Relaxed structures: TiTa2Mo3

Films of TiTa2Mo3 with (110) faces were cut to different thicknesses. Each has the bulk's composition, and bare surfaces. The in-plane lattice was held at the bulk's, and all atoms relaxed.

The (110) surface of TiTa2Mo3 (P4/mmm), 4.5 Å film, relaxed in r2SCAN (VASP):
12
Lattice="9.5858 0 0 0 4.5318 0 0 0 15.2477" pbc="T T F"
Mo 1.602 0 6.554
Mo 4.793 0 6.581
Mo 7.984 0 6.554
Ti 0 2.266 6.644
Ta 3.192 2.266 6.57
Ta 6.394 2.266 6.57
Ti 0 0 8.604
Ta 3.192 0 8.678
Ta 6.394 0 8.678
Mo 1.602 2.266 8.694
Mo 4.793 2.266 8.667
Mo 7.984 2.266 8.694

The (110) surface of TiTa2Mo3 (P4/mmm), 4.5 Å film, relaxed in PBEsol (GPAW):
12
Lattice="9.5127 0 0 0 4.4959 0 0 0 15.2477" pbc="T T F"
Mo 1.584 0 6.595
Mo 4.756 0 6.589
Mo 7.928 0 6.595
Ti 0 2.248 6.612
Ta 3.166 2.248 6.561
Ta 6.346 2.248 6.561
Ti 0 0 8.636
Ta 3.166 0 8.687
Ta 6.346 0 8.687
Mo 1.584 2.248 8.653
Mo 4.756 2.248 8.659
Mo 7.928 2.248 8.653

The (110) surface of TiTa2Mo3 (P4/mmm), 6.7 Å film, relaxed in r2SCAN (VASP):
18
Lattice="9.5858 0 0 0 4.5318 0 0 0 17.4955" pbc="T T F"
Mo 1.581 0 6.488
Mo 4.793 0 6.493
Mo 8.004 0 6.488
Ta 3.18 2.266 6.537
Ta 6.406 2.266 6.537
Ti 0 2.266 6.592
Ti 0 0 8.748
Ta 3.178 0 8.748
Ta 6.408 0 8.748
Mo 1.6 2.266 8.748
Mo 4.793 2.266 8.748
Mo 7.986 2.266 8.748
Ti 0 2.266 10.904
Mo 1.581 0 11.007
Mo 4.793 0 11.002
Mo 8.004 0 11.007
Ta 3.18 2.266 10.959
Ta 6.406 2.266 10.959

The (110) surface of TiTa2Mo3 (P4/mmm), 6.7 Å film, relaxed in PBEsol (GPAW):
18
Lattice="9.5127 0 0 0 4.4959 0 0 0 17.4955" pbc="T T F"
Mo 1.565 0 6.523
Mo 4.756 0 6.518
Mo 7.947 0 6.523
Ta 3.155 2.248 6.543
Ta 6.358 2.248 6.543
Ti 0 2.248 6.595
Ti 0 0 8.748
Ta 3.153 0 8.748
Ta 6.36 0 8.748
Mo 1.579 2.248 8.748
Mo 4.756 2.248 8.748
Mo 7.934 2.248 8.748
Ti 0 2.248 10.901
Mo 1.565 0 10.973
Mo 4.756 0 10.977
Mo 7.947 0 10.973
Ta 3.155 2.248 10.953
Ta 6.358 2.248 10.953

The (110) surface of TiTa2Mo3 (P4/mmm), 9.0 Å film, relaxed in r2SCAN (VASP):
24
Lattice="9.5858 0 0 0 4.5318 0 0 0 19.7432" pbc="T T F"
Mo 1.598 0 6.522
Mo 4.793 0 6.496
Mo 7.988 0 6.522
Ta 3.19 2.266 6.548
Ta 6.395 2.266 6.548
Ti 0 2.266 6.627
Ta 3.175 0 8.729
Ta 6.411 0 8.729
Mo 1.592 2.266 8.726
Mo 4.793 2.266 8.716
Mo 7.994 2.266 8.726
Ti 0 0 8.752
Mo 1.592 0 11.017
Mo 4.793 0 11.028
Mo 7.994 0 11.017
Ti 0 2.266 10.991
Ta 3.175 2.266 11.014
Ta 6.411 2.266 11.014
Ti 0 0 13.116
Ta 3.19 0 13.195
Ta 6.395 0 13.195
Mo 1.598 2.266 13.221
Mo 4.793 2.266 13.247
Mo 7.988 2.266 13.221

The (110) surface of TiTa2Mo3 (P4/mmm), 9.0 Å film, relaxed in PBEsol (GPAW):
24
Lattice="9.5127 0 0 0 4.4959 0 0 0 19.7432" pbc="T T F"
Mo 4.756 0 6.531
Mo 1.58 0 6.563
Mo 7.932 0 6.563
Ti 0 2.248 6.64
Ta 3.165 2.248 6.562
Ta 6.348 2.248 6.562
Ta 3.151 0 8.739
Ta 6.361 0 8.739
Mo 1.572 2.248 8.734
Mo 4.756 2.248 8.723
Mo 7.94 2.248 8.734
Ti 0 0 8.758
Mo 1.572 0 11.01
Mo 4.756 0 11.02
Mo 7.94 0 11.01
Ti 0 2.248 10.986
Ta 3.151 2.248 11.004
Ta 6.361 2.248 11.004
Ti 0 0 13.104
Ta 3.165 0 13.182
Ta 6.348 0 13.182
Mo 1.58 2.248 13.18
Mo 4.756 2.248 13.212
Mo 7.932 2.248 13.18
